MgYPt4 (F-43m)

This crystal was modelled from MgYNi4 (F-43m) by replacing Ni by Pt.

Structure relaxed by PBEsol in our DFT code. Also run on that structure: PBEsol+SOC (VASP). Relaxed separately: the hybrid HSE06 (our DFT code) and the machine-learned potential PET-OMat-S.

Computing times, on virtual CPUs of a shared AMD EPYC server
Method | k-points | One run
PBEsol (our DFT code) | 9×9×9 | 32 s on 1 CPU
PBEsol+SOC (VASP) | 9×9×9 | not given
r2SCAN (our DFT code) | 9×9×9 | 25 s on 1 CPU
mBEEF (VASP) | 9×9×9 | not given
HSEsol (our DFT code) | 7×7×7 | 67 s on 4 CPUs
HSE06 (our DFT code) | 7×7×7 | 56 s on 6 CPUs
PET-OMat-S | n/a | under 1 s on 1 CPU
One run is the wall time to compute the 6-atom cell from scratch, at fixed geometry with those k-points, plus any analysis of its bands, orbitals and charges, which differs between methods.

HSE06 tends to make a metal's bands too wide and its moments too large, so a GGA is often nearer to measurement. The density of states is a broadened average over interpolated bands, and can be 20% or more from the value at the Fermi level itself.

Property | PBEsol | HSE06 | PBEsol+SOC | PET-OMat-S
Formation energy (eV/atom) | −0.904 | −1.037 | n/a | −0.930
Volume per atom (Å³) | 17.60 | 17.80 | n/a | 18.17
Bulk modulus (GPa) | 182 | 176 | n/a | 159
Density of states at E_F (states/eV per atom) | 0.44 | 0.35 | 0.54 | n/a
Shear modulus (GPa) | 76 | 62 | n/a | 67
Debye temperature from elasticity (K) | 298 | 272 | n/a | 281
Highest phonon at Γ (cm⁻¹) | 254 | 251 | n/a | 242

It has no band gap in PBEsol. It has none in HSEsol or HSE06 either.

At 0 K, PBEsol finds no imaginary vibration at the zone centre.

The crystal is cubic (F-43m). Its primitive cell in JSON:
{"lattice_angstrom": [[0.0, 3.7518, 3.7518], [3.7518, 0.0, 3.7518], [3.7518, 3.7518, 0.0]], "species": ["Mg", "Pt", "Pt", "Pt", "Pt", "Y"], "fractional": [[0.75, 0.75, 0.75], [0.3756, 0.8731, 0.3756], [0.3756, 0.3756, 0.8731], [0.3756, 0.3756, 0.3756], [0.8731, 0.3756, 0.3756], [0.0, 0.0, 0.0]]}